Relaxed structures: Ba2HoSbO6

Biaxial strain was applied to Ba2HoSbO6 in the (001) plane. Positive strain is tensile. The atoms and the rest of the lattice relaxed, so that the only stress is the imposed one.

Ba2HoSbO6 (Fm-3m), -1.5% biaxial strain in the (001) plane, spin-polarized, not the ground state, relaxed in PBEsol:
{"group": "I4/mmm", "cell": {"a": 5.846, "c": 8.467}, "sites": [["Ba", "4d", 0, 0.5, 0.25], ["Ho", "2a", 0, 0, 0], ["O", "4e", 0, 0, 0.2624], ["O", "8h", 0.2382, 0.2382, 0.5], ["Sb", "2b", 0, 0, 0.5]]}

Ba2HoSbO6 (Fm-3m), -1.5% biaxial strain in the (001) plane, spin-polarized, not the ground state, relaxed in r2SCAN:
{"group": "I4/mmm", "cell": {"a": 5.87, "c": 8.499}, "sites": [["Ba", "4d", 0, 0.5, 0.25], ["Ho", "2a", 0, 0, 0], ["O", "4e", 0, 0, 0.2642], ["O", "8h", 0.2369, 0.2369, 0.5], ["Sb", "2b", 0, 0, 0.5]]}

Ba2HoSbO6 (Fm-3m), -3% biaxial strain in the (001) plane, spin-polarized, not the ground state, relaxed in PBEsol:
{"group": "I4/mmm", "cell": {"a": 5.757, "c": 8.543}, "sites": [["Ba", "4d", 0, 0.5, 0.25], ["Ho", "2a", 0, 0, 0], ["O", "4e", 0, 0, 0.2628], ["O", "8h", 0.2388, 0.2388, 0.5], ["Sb", "2b", 0, 0, 0.5]]}

Ba2HoSbO6 (Fm-3m), -3% biaxial strain in the (001) plane, spin-polarized, not the ground state, relaxed in r2SCAN (doubtful: the run may have ended in a false, metastable or unconverged electronic or spin state):
{"group": "I4/mmm", "cell": {"a": 5.781, "c": 8.603}, "sites": [["Ba", "4d", 0, 0.5, 0.25], ["Ho", "2a", 0, 0, 0], ["O", "4e", 0, 0, 0.2654], ["O", "8h", 0.2379, 0.2379, 0.5], ["Sb", "2b", 0, 0, 0.5]]}

Ba2HoSbO6 (Fm-3m), -4.5% biaxial strain in the (001) plane, spin-polarized, not the ground state, relaxed in PBEsol:
{"group": "I4/mmm", "cell": {"a": 5.668, "c": 8.626}, "sites": [["Ba", "4d", 0, 0.5, 0.25], ["Ho", "2a", 0, 0, 0], ["O", "4e", 0, 0, 0.2632], ["O", "8h", 0.2393, 0.2393, 0.5], ["Sb", "2b", 0, 0, 0.5]]}

Ba2HoSbO6 (Fm-3m), -4.5% biaxial strain in the (001) plane, spin-polarized, not the ground state, relaxed in r2SCAN (doubtful: the run may have ended in a false, metastable or unconverged electronic or spin state):
{"group": "I4/mmm", "cell": {"a": 5.691, "c": 8.689}, "sites": [["Ba", "4d", 0, 0.5, 0.25], ["Ho", "2a", 0, 0, 0], ["O", "4e", 0, 0, 0.2658], ["O", "8h", 0.2384, 0.2384, 0.5], ["Sb", "2b", 0, 0, 0.5]]}
